Relaxed structures: InAl4Sb5

Biaxial strain was applied to InAl4Sb5 in the (001) plane. Positive strain is tensile. The atoms and the rest of the lattice relaxed, so that the only stress is the imposed one.

InAl4Sb5 (I-4m2), relaxed in r2SCAN+D3(BJ)-ATM (our DFT code):
{"group": "I-4m2", "cell": {"a": 4.403, "c": 31.116}, "sites": [["Al", "4e", 0, 0, 0.1035], ["Al", "4e", 0, 0, 0.2988], ["In", "2b", 0, 0, 0.5], ["Sb", "2d", 0, 0.5, 0.75], ["Sb", "4f", 0, 0.5, 0.1523], ["Sb", "4f", 0, 0.5, 0.5552]]}

InAl4Sb5 (I-4m2), -0.8% biaxial strain in the (001) plane, relaxed in r2SCAN (our DFT code):
{"group": "I-4m2", "cell": {"a": 4.385, "c": 31.485}, "sites": [["Al", "4e", 0, 0, 0.1034], ["Al", "4e", 0, 0, 0.2988], ["In", "2b", 0, 0, 0.5], ["Sb", "2d", 0, 0.5, 0.75], ["Sb", "4f", 0, 0.5, 0.1523], ["Sb", "4f", 0, 0.5, 0.5552]]}

InAl4Sb5 (I-4m2), -0.8% biaxial strain in the (001) plane, relaxed in PBEsol (our DFT code):
{"group": "I-4m2", "cell": {"a": 4.372, "c": 31.339}, "sites": [["Al", "4e", 0, 0, 0.1033], ["Al", "4e", 0, 0, 0.2989], ["In", "2b", 0, 0, 0.5], ["Sb", "2d", 0, 0.5, 0.75], ["Sb", "4f", 0, 0.5, 0.1523], ["Sb", "4f", 0, 0.5, 0.555]]}

InAl4Sb5 (I-4m2), -0.8% biaxial strain in the (001) plane, relaxed in LDA (CP2K):
{"group": "I-4m2", "cell": {"a": 4.332, "c": 31.059}, "sites": [["Al", "4e", 0, 0, 0.1033], ["Al", "4e", 0, 0, 0.2989], ["In", "2b", 0, 0, 0.5], ["Sb", "2d", 0, 0.5, 0.75], ["Sb", "4f", 0, 0.5, 0.1523], ["Sb", "4f", 0, 0.5, 0.5551]]}

InAl4Sb5 (I-4m2), -1.6% biaxial strain in the (001) plane, relaxed in r2SCAN (our DFT code):
{"group": "I-4m2", "cell": {"a": 4.35, "c": 31.723}, "sites": [["Al", "4e", 0, 0, 0.1034], ["Al", "4e", 0, 0, 0.2988], ["In", "2b", 0, 0, 0.5], ["Sb", "2d", 0, 0.5, 0.75], ["Sb", "4f", 0, 0.5, 0.1523], ["Sb", "4f", 0, 0.5, 0.5551]]}

InAl4Sb5 (I-4m2), -1.6% biaxial strain in the (001) plane, relaxed in PBEsol (our DFT code):
{"group": "I-4m2", "cell": {"a": 4.336, "c": 31.59}, "sites": [["Al", "4e", 0, 0, 0.1033], ["Al", "4e", 0, 0, 0.2989], ["In", "2b", 0, 0, 0.5], ["Sb", "2d", 0, 0.5, 0.75], ["Sb", "4f", 0, 0.5, 0.1522], ["Sb", "4f", 0, 0.5, 0.555]]}

InAl4Sb5 (I-4m2), -1.6% biaxial strain in the (001) plane, relaxed in LDA (CP2K):
{"group": "I-4m2", "cell": {"a": 4.297, "c": 31.298}, "sites": [["Al", "4e", 0, 0, 0.1033], ["Al", "4e", 0, 0, 0.2989], ["In", "2b", 0, 0, 0.5], ["Sb", "2d", 0, 0.5, 0.75], ["Sb", "4f", 0, 0.5, 0.1523], ["Sb", "4f", 0, 0.5, 0.5551]]}

InAl4Sb5 (I-4m2), -2.4% biaxial strain in the (001) plane, relaxed in r2SCAN (our DFT code):
{"group": "I-4m2", "cell": {"a": 4.315, "c": 31.959}, "sites": [["Al", "4e", 0, 0, 0.1034], ["Al", "4e", 0, 0, 0.2988], ["In", "2b", 0, 0, 0.5], ["Sb", "2d", 0, 0.5, 0.75], ["Sb", "4f", 0, 0.5, 0.1523], ["Sb", "4f", 0, 0.5, 0.5551]]}

InAl4Sb5 (I-4m2), -2.4% biaxial strain in the (001) plane, relaxed in PBEsol (our DFT code):
{"group": "I-4m2", "cell": {"a": 4.301, "c": 31.837}, "sites": [["Al", "4e", 0, 0, 0.1033], ["Al", "4e", 0, 0, 0.2989], ["In", "2b", 0, 0, 0.5], ["Sb", "2d", 0, 0.5, 0.75], ["Sb", "4f", 0, 0.5, 0.1522], ["Sb", "4f", 0, 0.5, 0.555]]}

InAl4Sb5 (I-4m2), -2.4% biaxial strain in the (001) plane, relaxed in r2SCAN+D3(BJ)-ATM (our DFT code):
{"group": "I-4m2", "cell": {"a": 4.297, "c": 31.844}, "sites": [["Al", "4e", 0, 0, 0.1034], ["Al", "4e", 0, 0, 0.2988], ["In", "2b", 0, 0, 0.5], ["Sb", "2d", 0, 0.5, 0.75], ["Sb", "4f", 0, 0.5, 0.1523], ["Sb", "4f", 0, 0.5, 0.5551]]}

InAl4Sb5 (I-4m2), -2.4% biaxial strain in the (001) plane, relaxed in LDA (CP2K):
{"group": "I-4m2", "cell": {"a": 4.262, "c": 31.534}, "sites": [["Al", "4e", 0, 0, 0.1033], ["Al", "4e", 0, 0, 0.2989], ["In", "2b", 0, 0, 0.5], ["Sb", "2d", 0, 0.5, 0.75], ["Sb", "4f", 0, 0.5, 0.1523], ["Sb", "4f", 0, 0.5, 0.555]]}

InAl4Sb5 (I-4m2), -2.4% biaxial strain in the (001) plane, other dimensions held, relaxed in r2SCAN (our DFT code):
{"group": "I-4m2", "cell": {"a": 4.315, "c": 31.244}, "sites": [["Al", "4e", 0, 0, 0.1034], ["Al", "4e", 0, 0, 0.2988], ["In", "2b", 0, 0, 0.5], ["Sb", "2d", 0, 0.5, 0.75], ["Sb", "4f", 0, 0.5, 0.1523], ["Sb", "4f", 0, 0.5, 0.5552]]}

InAl4Sb5 (I-4m2), -2.4% biaxial strain in the (001) plane, other dimensions held, relaxed in PBEsol (our DFT code):
{"group": "I-4m2", "cell": {"a": 4.301, "c": 31.084}, "sites": [["Al", "4e", 0, 0, 0.1034], ["Al", "4e", 0, 0, 0.2989], ["In", "2b", 0, 0, 0.5], ["Sb", "2d", 0, 0.5, 0.75], ["Sb", "4f", 0, 0.5, 0.1523], ["Sb", "4f", 0, 0.5, 0.5551]]}

InAl4Sb5 (I-4m2), -2.4% biaxial strain in the (001) plane, other dimensions held, relaxed in LDA (CP2K):
{"group": "I-4m2", "cell": {"a": 4.262, "c": 30.817}, "sites": [["Al", "4e", 0, 0, 0.1034], ["Al", "4e", 0, 0, 0.2988], ["In", "2b", 0, 0, 0.5], ["Sb", "2d", 0, 0.5, 0.75], ["Sb", "4f", 0, 0.5, 0.1523], ["Sb", "4f", 0, 0.5, 0.5552]]}
